Tetragonal Ca4PbTe5 from first principles

The starting structure is a calculated one from the Alexandria database (agm006100992).

How was it computed?
HSE06: hybrid DFT (our DFT code), gave the structure
r2SCAN: meta-GGA DFT (our DFT code), relaxed for itself
r2SCAN+SOC: meta-GGA DFT (our DFT code), at the HSE06 geometry
PET-OMAD-S: machine-learned potential, relaxed for itself

Computing times, on virtual CPUs of a shared Intel Xeon server
Method | k-points | One run
HSE06 (our DFT code) | 3×3×3 | 1.7 min on 2 CPUs
r2SCAN (our DFT code) | 6×6×6 | 4.2 min on 1 CPU
rMS-RPBEl (VASP) | 6×6×6 | not given
r2SCAN+SOC (our DFT code) | 6×6×6 | 5.8 min on 2 CPUs
PET-OMAD-S | n/a | under 1 s on 1 CPU
One run is the wall time to compute the 10-atom cell from scratch, at fixed geometry with those k-points, plus any analysis of its bands, orbitals and charges, which differs between methods. Semilocal runs correct the energies, forces and stresses of HSE06 (our DFT code) for a coarse k-mesh, and a single run's time leaves them out.

The HSE06 k-mesh is coarse, which can put its gap about 0.1 eV off.

Where are the atoms?
data_Ca4PbTe5
_symmetry_space_group_name_H-M 'I4/mmm'
_symmetry_Int_Tables_number 139
_cell_length_a 4.533
_cell_length_b 4.533
_cell_length_c 32.091
_cell_angle_alpha 90
_cell_angle_beta 90
_cell_angle_gamma 90
loop_
_atom_site_label
_atom_site_fract_x
_atom_site_fract_y
_atom_site_fract_z
Ca1 0 0 0.2008
Ca2 0 0 0.3995
Te1 0 0 0.5
Te2 0 0 0.1013
Te3 0 0 0.2999
Pb1 0 0 0

Ca has 6 Te at 3.18 to 3.22 Å.

What does the calculation predict?
Property | Method and value
Band gap (eV) | HSE06 gives 1.72, r2SCAN gives 1.61, r2SCAN+SOC gives 0.88
Formation energy (eV/atom) | HSE06 gives −1.565, r2SCAN gives −1.637, PET-OMAD-S gives −1.394
Volume per atom (Å³) | HSE06 gives 32.97, r2SCAN gives 33.06, PET-OMAD-S gives 31.70
Bulk modulus (GPa) | PET-OMAD-S gives 41
Harmonic-mean electron mass (m_e) | r2SCAN gives 0.177
Harmonic-mean hole mass (m_e) | r2SCAN gives 0.18
Shear modulus (GPa) | PET-OMAD-S gives 24
Debye temperature from elasticity (K) | PET-OMAD-S gives 223

In HSE06 the gap is direct.

What is known of its stability?
At 0 K, HSE06 finds no imaginary vibration at the zone centre.